Relaxed structures: WB

A uniaxial stress strained WB along [001]. Positive strain is tensile. The atoms and the rest of the lattice relaxed, so that the only stress is the imposed one.

WB (I41/amd), -1.5% uniaxial strain along [001], relaxed in r2SCAN (VASP):
{"group": "I4_1/amd", "origin": 2, "cell": {"a": 3.146, "c": 16.651}, "sites": [["B", "8e", 0, 0.25, 0.0315], ["W", "8e", 0, 0.25, 0.178]]}

WB (I41/amd), -1.5% uniaxial strain along [001], relaxed in PBEsol (VASP):
{"group": "I4_1/amd", "origin": 2, "cell": {"a": 3.136, "c": 16.61}, "sites": [["B", "8e", 0, 0.25, 0.0316], ["W", "8e", 0, 0.25, 0.1779]]}

WB (I41/amd), -3% uniaxial strain along [001], relaxed in r2SCAN (VASP):
{"group": "I4_1/amd", "origin": 2, "cell": {"a": 3.16, "c": 16.398}, "sites": [["B", "8e", 0, 0.25, 0.0318], ["W", "8e", 0, 0.25, 0.1779]]}

WB (I41/amd), -3% uniaxial strain along [001], relaxed in PBEsol (VASP):
{"group": "I4_1/amd", "origin": 2, "cell": {"a": 3.151, "c": 16.357}, "sites": [["B", "8e", 0, 0.25, 0.0319], ["W", "8e", 0, 0.25, 0.1779]]}

WB (I41/amd), -4.5% uniaxial strain along [001], relaxed in r2SCAN (VASP):
{"group": "I4_1/amd", "origin": 2, "cell": {"a": 3.175, "c": 16.144}, "sites": [["B", "8e", 0, 0.25, 0.032], ["W", "8e", 0, 0.25, 0.1779]]}

WB (I41/amd), -4.5% uniaxial strain along [001], relaxed in PBEsol (VASP):
{"group": "I4_1/amd", "origin": 2, "cell": {"a": 3.165, "c": 16.104}, "sites": [["B", "8e", 0, 0.25, 0.0321], ["W", "8e", 0, 0.25, 0.1779]]}

WB (I41/amd), -4.5% uniaxial strain along [001], other dimensions held, relaxed in r2SCAN (VASP):
{"group": "I4_1/amd", "origin": 2, "cell": {"a": 3.132, "c": 16.144}, "sites": [["B", "8e", 0, 0.25, 0.0319], ["W", "8e", 0, 0.25, 0.1778]]}

WB (I41/amd), -4.5% uniaxial strain along [001], other dimensions held, relaxed in PBEsol (VASP):
{"group": "I4_1/amd", "origin": 2, "cell": {"a": 3.123, "c": 16.104}, "sites": [["B", "8e", 0, 0.25, 0.0319], ["W", "8e", 0, 0.25, 0.1778]]}
